Computed properties of Ta6Pd7 (R-3m)

Ta6Pd7 was modelled from Ta6Ni7 (R-3m) by replacing Ni by Pd.

Structure relaxed by r2SCAN in a DFT program. Relaxed separately: the hybrid HSE06, PBEsol and the machine-learned potential PET-OMat-S.

Computing times, on virtual CPUs of a shared AMD EPYC server
Method | k-points | One run
r2SCAN | 8×8×8 | 2.1 min on 1 CPU
PBEsol | 8×8×8 | 78 s on 1 CPU
r2SCAN (second run) | 8×8×8 | 77 s on 1 CPU
HSE06 | 8×8×8 | 65 s on 16 CPUs
PET-OMat-S | n/a | under 1 s on 1 CPU
One run is the wall time to compute the 13-atom cell from scratch, at fixed geometry with those k-points, plus any analysis of its bands, orbitals and charges, which differs between methods.

HSE06 tends to make a metal's bands too wide and its moments too large, so a GGA is often nearer to measurement. The density of states is a broadened average over interpolated bands, and can be 20% or more from the value at the Fermi level itself.

data_Ta6Pd7
_symmetry_space_group_name_H-M 'R-3m'
_symmetry_Int_Tables_number 166
_cell_length_a 5.163
_cell_length_b 5.163
_cell_length_c 27.425
_cell_angle_alpha 90
_cell_angle_beta 90
_cell_angle_gamma 120
loop_
_atom_site_label
_atom_site_fract_x
_atom_site_fract_y
_atom_site_fract_z
Pd1 0 0 0
Pd2 0.3353 0.1677 0.0794
Ta1 0 0 0.1676
Ta2 0 0 0.3455
Ta3 0 0 0.4532

At 0 K, PBEsol finds no imaginary vibration at the zone centre.

Formation energy (eV/atom): r2SCAN gives −0.151, HSE06 gives −0.214, PBEsol gives −0.193, PET-OMat-S gives −0.188
Volume per atom (Å³): r2SCAN gives 16.23, HSE06 gives 16.22, PBEsol gives 15.96, PET-OMat-S gives 16.59
Bulk modulus (GPa): r2SCAN gives 222, PBEsol gives 230, PET-OMat-S gives 198
Density of states within 0.4 eV of E_F (states/eV per atom): r2SCAN gives 0.92, HSE06 gives 0.74, PBEsol gives 0.94
Shear modulus (GPa): r2SCAN gives 76, PBEsol gives 82, PET-OMat-S gives 67
Debye temperature from elasticity (K): r2SCAN gives 304, PBEsol gives 314, PET-OMat-S gives 285
Highest phonon at Γ (cm⁻¹): PBEsol gives 338, PET-OMat-S gives 317

It has no band gap in r2SCAN, and the states at the Fermi level are mainly Ta d and Pd d. It has none in HSE06 either.